Pt5Cu (Cmmm)

Pt5Cu was built from Pd5Au (Cmmm) by replacing Pd by Pt, then replacing Au by Cu.

How was it computed?
The geometry is from r2SCAN (VASP, 500 eV cutoff) under symmetry constraints. Single-point runs followed with all-electron LDA (Elk). Values from PBEsol (GPAW) and the machine-learned potential SevenNet-l3i5 follow a separate relaxation.

Computing times, on virtual CPUs of a shared AMD EPYC server
Method | k-points | One run
r2SCAN (VASP) | 10×10×9 | not given
PBEsol (GPAW) | 10×10×9 | 2 min on 8 CPUs
LDA (Elk) | 10×10×9 | not given
SevenNet-l3i5 | n/a | under 1 s on 1 CPU
One run is the wall time to compute the 6-atom cell from scratch, at fixed geometry with those k-points, plus any analysis of its bands, orbitals and charges, which differs between methods.

Optical values are for the mean permittivity over polarisations, from direct transitions, broadened by 0.1 eV or more, and lack excitons, local fields and phonons. They have a k-mesh of their own (16×16×14), which can leave them a few per cent off. Free electrons have Gaussian fillings of 0.2 eV here, and an assumed damping of 0.1 eV. In tests on known metals, the reflectance of orange or red light was typically 5 points off, but up to 30 in coloured ones such as copper and gold. In tests on known crystals, the index and extinction at 193 nm were typically 0.1 off, and at times 0.6. The density of states is a broadened average over interpolated bands, and can be 20% or more from the value at the Fermi level itself.

Where are the atoms?
data_Pt5Cu
_symmetry_space_group_name_H-M 'Cmmm'
_symmetry_Int_Tables_number 65
_cell_length_a 3.886
_cell_length_b 11.706
_cell_length_c 3.891
_cell_angle_alpha 90
_cell_angle_beta 90
_cell_angle_gamma 90
loop_
_atom_site_label
_atom_site_fract_x
_atom_site_fract_y
_atom_site_fract_z
Pt1 0 0 0
Pt2 0 0.3345 0
Pt3 0 0.1605 0.5
Cu1 0 0.5 0.5

What does the calculation predict?
Property | r2SCAN | PBEsol | SevenNet-l3i5 | LDA
Formation energy (eV/atom) | −0.099 | −0.072 | −0.058 | n/a
Volume per atom (Å³) | 14.75 | 14.50 | 15.13 | n/a
Reflectance at 589 nm (%) | 74.9 | 72.4 | n/a | 75.0
Refractive index at 589 nm | 2.14 | 2.05 | n/a | 2.07
Extinction coefficient at 193 nm | 1.31 | 1.27 | n/a | 1.32
Bulk modulus (GPa) | n/a | n/a | 221 | n/a
Density of states at E_F (states/eV per atom) | 0.94 | 1.03 | n/a | 1.04

It has no band gap in r2SCAN, and the states at the Fermi level are mainly Pt d.

What is known of its stability?
At 0 K, SevenNet-l3i5 finds no imaginary vibration in a supercell of 48 atoms.